Monoclinic FeOsC8O8 from first principles

FeOsC8O8 was built from RuC4O4 (Ibam) by replacing Ru by Os, then replacing 50% of the Os by Fe in an ordered pattern.

Method
We optimised the atoms and lattice with plane-wave r2SCAN+rVV10 in our DFT code, keeping the symmetry. We then ran the hybrid HSE06 (our DFT code) on the result.

Computing times, on virtual CPUs of a shared AMD EPYC server
Method | k-points | One run
r2SCAN+rVV10 (our DFT code) | 4×4×4 | 46 s on 1 CPU
r2SCAN+rVV10 (VASP) | 4×4×4 | not given
r2SCAN (VASP) | 4×4×4 | not given
HSE06 (our DFT code) | 2×2×2 | 34 s on 1 CPU
DSH (our DFT code) | 2×2×2 | 55 s on 1 CPU
HSE06+BSE (VASP) | 5×5×5 | not given
One run is the wall time to compute the 18-atom cell from scratch, at fixed geometry with those k-points, plus any analysis of its bands, orbitals and charges, which differs between methods. One run of DSH (our DFT code) leaves out the run for its permittivity. The time of a method with +BSE in its name includes its semilocal bands and screening, but not the run whose gap it borrows.

The properties listed below are for a state with no moment on Fe. Spin-orbit coupling is left out of the properties listed below, though the crystal holds Os. The formation energy's elemental references include diamond-cubic C.

Structure
The crystal is monoclinic (C2/m). Its primitive cell in extended XYZ format, in Å:
18
Lattice="0 0 5.5902 6.7123 -0.0105 0 -3.3664 6.9234 2.7951" pbc="T T T"
C 0.758 1.624 2.795
C 2.588 5.289 5.59
C 4.16 5.146 2.795
C -0.814 1.767 5.59
C -1.75 6.159 5.59
C 5.096 0.754 2.795
C 1.75 0.84 5.59
C 1.596 6.073 2.795
O 0.571 5.565 2.795
O 2.775 1.348 5.59
O 4.065 1.25 2.795
O -0.719 5.663 5.59
O 1.243 2.66 2.795
O 2.103 4.253 5.59
O 4.632 4.105 2.795
O -1.286 2.807 5.59
Fe 0 0 2.795
Os 0 0 0

Properties
Method | Band gap (eV) | Formation energy (eV/atom) | Volume per atom (Å³) | Harmonic-mean hole mass (m_e)
r2SCAN+rVV10 | 2.67 | −0.704 | 14.42 | 2.62
HSE06 | 3.31 | n/a | n/a | n/a

In r2SCAN+rVV10 the gap is indirect; the conduction edge is mainly C p and Fe d. The hybrid DSH in our DFT code disagrees on the band gap, giving 4.68 eV. Local-orbital LDA+U in the program GPAW disagrees on the harmonic-mean hole mass, giving 3.63 m_e. TASK in the program GPAW has no result, as it didn't converge within the allowed steps. Excitons were added by the Bethe-Salpeter equation (HSE06+BSE, in VASP), on r2SCAN bands moved rigidly to the gap of HSE06. In tests, such excitons' binding energies lay 10 to 90% above those of published calculations. The ions are held still. In a polar crystal their screening weakens the real binding, at times severalfold if it is well under 1 eV. HSE06's gap is often 1 to 3 eV too narrow in a wide-gap crystal, and about 1 eV in a thin film, which puts the excitons too low by as much, and an index up to 15% too high. In HSE06+BSE, the lowest direct exciton's binding energy is 1.41 eV and the lowest bright exciton's energy is 2.15 eV. The binding energy counts from the smallest direct gap, and that exciton is dark or weak.

Stability
At 0 K, r2SCAN+rVV10 finds no imaginary vibration at the zone centre, though rVV10 in our DFT code finds almost no stiffness against one strain.